Crystal record: Nd3Y5Fe2Zn2 (F-43m)

The starting structure is that of MgY4Ni (F-43m), with the Y on one of its sites replaced by Nd, Ni replaced by Fe, and Mg replaced by Zn.

VASP relaxed the atoms and the lattice in PBE, with PBE PAW potentials (Fe_pv, Zn, Y_sv, Nd_3), a 520 eV cutoff, Gaussian smearing of 0.1 eV and 4×4×4 k-points along the computed cell's own vectors. The spins are collinear and spin–orbit coupling is left out, so no moment has an orbital part. An atom's moment is the part within a sphere round it, so the atoms' moments needn't add up to the cell's.

Computing times, on virtual CPUs of a shared Intel Xeon server
Method | k-points | Work | Runs | Total CPU time
PBE (VASP) | 4×4×4 | 1 cell of 24 atoms, relaxed | 4 | 8.8 h
A total includes any relaxation, mostly from another method's geometry, and further runs for band edges, spin states, other properties or references, whose cells and meshes can differ.

The 4f electrons of Nd are frozen in the core, as in Nd³⁺, so no computed moment includes theirs. By Hund's rules the free ion has 3.27 μB, from spin and orbit together, and a crystal's field can lower that. The PBE formation energy is against the pure elements, each relaxed by the same method, and has no fitted corrections. In a test on known compounds, such values lay typically 0.05 eV per atom from measured enthalpies, and over 0.18 in one case of ten. It doesn't show whether the crystal is stable against other compounds.

Net spin moment of the 24-atom cell, without the 4f electrons of Nd: PBE gives 0.00 μB
Formation energy: PBE gives −0.079 eV/atom
Volume: PBE gives 25.11 Å³ per atom

In PBE the state given has no atom with a moment of 0.1 μB or more, and no gap or one of under 0.1 eV. Its spins started with sizes of 3 μB on Fe. The crystal was first relaxed from a start with parallel spins, and two other patterns of signs were then tried at that geometry. Both ended with much the same moments as the first. An order that wasn't tried may lie lower. The relaxation kept the symmetry of the atoms and their starting spins. Any distortions of under 0.02 Å were then averaged out.

The crystal is cubic, F-43m (No. 216), with a = 13.408 Å. These and the sites are of the conventional cell, and the computed one has 24 atoms.

Element | Site | Position | Spin moment in PBE, without the 4f electrons of Nd (μB)
Fe | 16e | 0.1366, 0.1366, 0.8634 | 0.00
Zn | 16e | 0.0759, 0.0759, 0.4241 | 0.00
Y | 24g | 0.0628, 1/4, 1/4 | 0.00
Y | 16e | 0.1539, 0.1539, 0.6539 | 0.00
Nd | 24f | 0, 0, 0.1944 | 0.00